Trigonal NiRuAl from first principles

This crystal was built from NiCuAl (P3m1; itself made from Cu by substitution) by replacing Cu by Ru.

The geometry is from PBEsol (420 eV cutoff) under symmetry constraints. Values from the machine-learned potential MACE-MPA-0 follow a separate relaxation.

Computing times, on virtual CPUs of a shared Intel Xeon (Granite Rapids) server
Method | k-points | One run
PBEsol | 17×17×7 | 40 s on 1 CPU
MACE-MPA-0 | n/a | under 1 s on 1 CPU
One run is the wall time to compute the 3-atom cell from scratch, at fixed geometry with those k-points, plus any analysis of its bands, orbitals and charges, which differs between methods.

The properties listed below are for a state with no moment on Ni. The plasma energy is the unscreened one, from the bands' slopes on the Fermi surface, which was sampled on a fine grid of its own, and not on the k-mesh. It is not the plasmon's energy, which is shifted by transitions between bands. Among metals that have been measured, Drude fits to optical data mostly come within 10% of such values for simple and noble metals. They are up to about 40% lower for transition metals and their compounds, and lower still for strongly correlated ones. The mean over directions is a root mean square. The product ρλ of resistivity and mean free path follows from the Fermi surface alone, which was sampled on a fine grid of its own, and not on the k-mesh. It assumes one mean free path λ for all electrons, and gives neither ρ nor λ by itself. The smaller it is, the less resistivity a thin film's or wire's surfaces add. As a guide to real films it is rough: among metals that have been measured, fits to resistivity against thickness match it for some, and are larger for most, at times tenfold. The mean over directions is a harmonic one.

The crystal is trigonal (P3m1). Its primitive cell in fractional coordinates:
a, b, c = 2.687, 2.687, 6.048 Å; α, β, γ = 90°, 90°, 120°
Al 0 0 0.0086
Ni 0.3333 0.6667 0.3256
Ru 0.6667 0.3333 0.6658

Property | Method and value
Formation energy (eV/atom) | PBEsol gives −0.162, MACE-MPA-0 gives −0.203
Volume per atom (Å³) | PBEsol gives 12.60, MACE-MPA-0 gives 12.94
Drude plasma energy (mean over directions), in eV | PBEsol gives 3.41
Resistivity times mean free path, ρλ (mean over directions), in 10⁻¹⁶ Ω m² | PBEsol gives 12.6

It has no band gap in PBEsol, and the states at the Fermi level are mainly Ru d and Ni d.

At 0 K, PBEsol finds no imaginary vibration in a supercell of 96 atoms.